Relaxed structures: MoNi5

In MoNi5, every Ni atom was replaced by Fe, Cu or Pt. Each began in the structure of MoNi5, and the atoms and the lattice relaxed within its symmetry.

MoNi5 (P-62m), relaxed in PBEsol (Quantum ESPRESSO):
{"group": "P-62m", "cell": {"a": 4.35, "c": 4.054}, "sites": [["Mo", "1a", 0, 0, 0], ["Ni", "2c", "1/3", "2/3", 0], ["Ni", "3g", 0, 0.6571, 0.5]]}

MoNi5 (P-62m), relaxed in TM (VASP):
{"group": "P-62m", "cell": {"a": 4.361, "c": 4.068}, "sites": [["Mo", "1a", 0, 0, 0], ["Ni", "2c", "1/3", "2/3", 0], ["Ni", "3g", 0, 0.6562, 0.5]]}

MoFe5 (P-62m), spin-polarized, relaxed in TM (VASP) (doubtful):
{"group": "P-62m", "cell": {"a": 4.364, "c": 4.036}, "sites": [["Fe", "2c", "1/3", "2/3", 0], ["Fe", "3g", 0, 0.6416, 0.5], ["Mo", "1a", 0, 0, 0]]}

MoCu5 (P-62m), relaxed in PBEsol (Quantum ESPRESSO):
{"group": "P-62m", "cell": {"a": 4.436, "c": 4.237}, "sites": [["Cu", "2c", "1/3", "2/3", 0], ["Cu", "3g", 0, 0.6607, 0.5], ["Mo", "1a", 0, 0, 0]]}

MoCu5 (P-62m), relaxed in TM (VASP):
{"group": "P-62m", "cell": {"a": 4.449, "c": 4.235}, "sites": [["Cu", "2c", "1/3", "2/3", 0], ["Cu", "3g", 0, 0.659, 0.5], ["Mo", "1a", 0, 0, 0]]}

MoPt5 (P-62m), relaxed in PBEsol (Quantum ESPRESSO):
{"group": "P-62m", "cell": {"a": 4.778, "c": 4.543}, "sites": [["Mo", "1a", 0, 0, 0], ["Pt", "2c", "1/3", "2/3", 0], ["Pt", "3g", 0, 0.6713, 0.5]]}

MoPt5 (P-62m), relaxed in TM (VASP):
{"group": "P-62m", "cell": {"a": 4.788, "c": 4.55}, "sites": [["Mo", "1a", 0, 0, 0], ["Pt", "2c", "1/3", "2/3", 0], ["Pt", "3g", 0, 0.6707, 0.5]]}

MoCu5 (P-62m), held on the lattice of MoNi5, relaxed in PBEsol (Quantum ESPRESSO):
{"group": "P-62m", "cell": {"a": 4.35, "c": 4.054}, "sites": [["Cu", "2c", "1/3", "2/3", 0], ["Cu", "3g", 0, 0.6556, 0.5], ["Mo", "1a", 0, 0, 0]]}
